Trigonal Mo2V2S7Se from first principles

The starting structure is that of MoS2 (P6_3/mmc), with 1/8 of the S replaced by Se and 1/2 of the Mo replaced by V in one ordered arrangement.

Method
We optimised the atoms and lattice with plane-wave PBE+D3(BJ) in GPAW, keeping the symmetry. We then ran r2SCAN+rVV10 (VASP) on the result.

Computing times, on virtual CPUs of a shared server
Method | k-points | One run
PBE+D3(BJ) (GPAW) | 11×11×1 | 4.9 min on 8 CPUs
r2SCAN+rVV10 (VASP) | 11×11×1 | not given
One run is the wall time to compute the 12-atom cell from scratch, at fixed geometry with those k-points, plus any analysis of its bands, orbitals and charges, which differs between methods.

The density of states is a broadened average over interpolated bands, and can be 20% or more from the value at the Fermi level itself. The formation energy's elemental references include the S8 molecule. The spins were started parallel, and another order may lie lower.

Properties
Formation energy (eV/atom): PBE+D3(BJ) gives −0.968
Spin moment per atom (μB): PBE+D3(BJ) gives 0.14, r2SCAN+rVV10 gives 0.16
Volume per atom (Å³): PBE+D3(BJ) gives 17.23
Density of states within 0.4 eV of E_F (states/eV per atom): PBE+D3(BJ) gives 0.27, r2SCAN+rVV10 gives 0.14

It has no band gap in PBE+D3(BJ), and the states at the Fermi level are mainly V d.

Structure
The crystal is trigonal (P3m1). Its primitive cell in extended XYZ format, in Å:
12
Lattice="3.1619 0 0 -1.581 2.7383 0 0 0 23.88" pbc="T T T"
S 1.581 0.913 7.354
S 0 1.826 4.493
S 1.581 0.913 10.473
S 0 1.826 1.529
S 1.581 0.913 19.427
S 1.581 0.913 22.548
S 0 1.826 13.33
V 1.581 0.913 3.012
V 1.581 0.913 14.769
Se 0 1.826 16.444
Mo 0 1.826 8.913
Mo 0 1.826 20.988